Computed properties of Cu3InO6 (Cmmm)

The starting structure is a calculated one from the Alexandria database (agm006034427).

Method
The geometry is from PBEsol (VASP, 520 eV cutoff) under symmetry constraints. Single-point runs followed with the hybrid HSE06 (VASP). Values from the machine-learned potential MACE-MPA-0 and r2SCAN (VASP) follow a separate relaxation.

Computing times, on virtual CPUs of a shared Intel Xeon server
Method | k-points | One run
PBEsol (VASP) | 6×6×10 | not given
r2SCAN (VASP) | 6×6×10 | not given
HSE06 (VASP) | 6×6×10 | not given
MACE-MPA-0 | n/a | under 1 s on 1 CPU
PBEsol+DMFT (w2dynamics) | 12×6×6 | 17 min on 8 CPUs
One run is the wall time to compute the 10-atom cell from scratch, at fixed geometry with those k-points, plus any analysis of its bands, orbitals and charges, which differs between methods. HSE06 (VASP) takes its exact exchange from every second k-point along each axis. DMFT's k-points and times are for primitive cells, which can have fewer atoms, and one run covers its bands and all the iterations of its loop.

PBEsol often misses the gap of magnetic compounds like this one. The density of states is a broadened average over interpolated bands, and can be 20% or more from the value at the Fermi level itself. The spins were started parallel, and another order may lie lower. The k-mesh alone can make changes of about 3% in the density of states, so its trend here is hardly resolved.

Structure
data_Cu3InO6
_symmetry_space_group_name_H-M 'Cmmm'
_symmetry_Int_Tables_number 65
_cell_length_a 6.816
_cell_length_b 9.602
_cell_length_c 3.173
_cell_angle_alpha 90
_cell_angle_beta 90
_cell_angle_gamma 90
loop_
_atom_site_label
_atom_site_fract_x
_atom_site_fract_y
_atom_site_fract_z
O1 0 0.344 0.5
O2 0.1969 0.128 0
Cu1 0 0 0
Cu2 0.25 0.25 0.5
In1 0 0.5 0

Properties
Property | Method and value
Formation energy (eV/atom) | PBEsol gives −0.772, MACE-MPA-0 gives −0.854
Spin moment per atom (μB) | PBEsol gives 0.08, r2SCAN gives 0.39, HSE06 gives 0.40
Volume per atom (Å³) | PBEsol gives 10.38, MACE-MPA-0 gives 10.87
Bulk modulus (GPa) | MACE-MPA-0 gives 143
Density of states at E_F (states/eV per atom) | PBEsol gives 0.70, r2SCAN gives 0.17

It has no band gap in PBEsol, and the states at the Fermi level are mainly O p and Cu d. In GPAW, PBEsol gives a formation energy of −0.705 eV/atom. Dynamical mean-field theory (PBEsol+DMFT in w2dynamics; U = 9.4 eV and J = 0.98 eV on Cu d; a static U of 8 eV on O p) describes the paramagnet at 600 K. Such results depend on U and J, and some true Mott insulators stay metals. The paramagnet is a Fermi liquid. It has a mass enhancement of 1.6 and no large unscreened d moment.

Stability
At 0 K, MACE-MPA-0 finds no imaginary vibration in a supercell of 20 atoms.